Relaxed structures: Co3NiCu2

A uniaxial stress strained Co3NiCu2 along [010]. Positive strain is tensile. Indices refer to the conventional cell of the ordered crystal (Cm). On the hexagonal axes of the simpler crystal in which Co and Ni aren't told apart, [010] is of the type <11-20>. The atoms and the rest of the lattice relaxed, so that the only stress is the imposed one.

Co3NiCu2 (Cm), -2% uniaxial strain along [010], spin-polarized, relaxed in PBE (VASP):
{"group": "Cm", "cell": {"a": 13.126, "b": 2.454, "c": 4.39, "beta": 108.56}, "sites": [["Co", "2a", 0.3373, 0.5, 0.1689], ["Co", "2a", 0.3383, 0, 0.6712], ["Co", "2a", 0.4939, 0.5, 0.9961], ["Cu", "2a", 0.1664, 0.5, 0.333], ["Cu", "2a", 0.1666, 0, 0.8338], ["Ni", "2a", 0.4974, 0, 0.497]]}

Co3NiCu2 (Cm), -1% uniaxial strain along [010], spin-polarized, relaxed in PBE (VASP):
{"group": "Cm", "cell": {"a": 13.133, "b": 2.479, "c": 4.369, "beta": 108.93}, "sites": [["Co", "2a", 0.3372, 0.5, 0.1688], ["Co", "2a", 0.3385, 0, 0.6723], ["Co", "2a", 0.4938, 0.5, 0.9953], ["Cu", "2a", 0.1665, 0.5, 0.3332], ["Cu", "2a", 0.1666, 0, 0.8338], ["Ni", "2a", 0.4974, 0, 0.4965]]}

Co3NiCu2 (Cm), +1% uniaxial strain along [010], spin-polarized, relaxed in PBE (VASP):
{"group": "Cm", "cell": {"a": 13.086, "b": 2.529, "c": 4.328, "beta": 108.84}, "sites": [["Co", "2a", 0.337, 0.5, 0.5058], ["Co", "2a", 0.3388, 0, 0.0036], ["Co", "2a", 0.4938, 0.5, 0.9932], ["Cu", "2a", 0.1665, 0, 0.4991], ["Cu", "2a", 0.1666, 0.5, 0.9995], ["Ni", "2a", 0.4973, 0, 0.4989]]}

Co3NiCu2 (Cm), +2% uniaxial strain along [010], spin-polarized, relaxed in PBE (VASP):
{"group": "Cm", "cell": {"a": 13.028, "b": 2.554, "c": 4.308, "beta": 108.36}, "sites": [["Co", "2a", 0.337, 0.5, 0.506], ["Co", "2a", 0.3389, 0, 0.0033], ["Co", "2a", 0.4938, 0.5, 0.9934], ["Cu", "2a", 0.1665, 0, 0.4989], ["Cu", "2a", 0.1666, 0.5, 0.9994], ["Ni", "2a", 0.4973, 0, 0.4989]]}

Co3NiCu2 (Cm), +2% uniaxial strain along [010], other dimensions held, spin-polarized, relaxed in PBE (VASP):
{"group": "Cm", "cell": {"a": 13.144, "b": 2.554, "c": 4.348, "beta": 109.31}, "sites": [["Co", "2a", 0.3372, 0.5, 0.1691], ["Co", "2a", 0.339, 0, 0.6753], ["Co", "2a", 0.4936, 0.5, 0.9934], ["Cu", "2a", 0.1665, 0, 0.834], ["Cu", "2a", 0.1666, 0.5, 0.3337], ["Ni", "2a", 0.4972, 0, 0.4945]]}
